Relaxed structures: CuO

In CuO, every Cu atom was replaced by Mn, Fe or Ni. Each began in the structure of CuO, and the atoms and the lattice relaxed within its symmetry.

MnO (P42/mmc), spin-polarized, not the ground state, unstable to distortion according to a learned potential, relaxed in PBEsol (VASP):
{"group": "P4_2/mmc", "cell": {"a": 2.944, "c": 5.01}, "sites": [["Mn", "2c", 0, 0.5, 0], ["O", "2f", 0.5, 0.5, 0.25]]}

FeO (P42/mmc), spin-polarized, not the ground state, relaxed in PBEsol (VASP):
{"group": "P4_2/mmc", "cell": {"a": 2.733, "c": 5.205}, "sites": [["Fe", "2c", 0, 0.5, 0], ["O", "2f", 0.5, 0.5, 0.25]]}

NiO (P42/mmc), held on the lattice of CuO, spin-polarized, relaxed in PBEsol (VASP):
{"group": "P4_2/mmc", "cell": {"a": 2.897, "c": 5.103}, "sites": [["Ni", "2c", 0, 0.5, 0], ["O", "2f", 0.5, 0.5, 0.25]]}
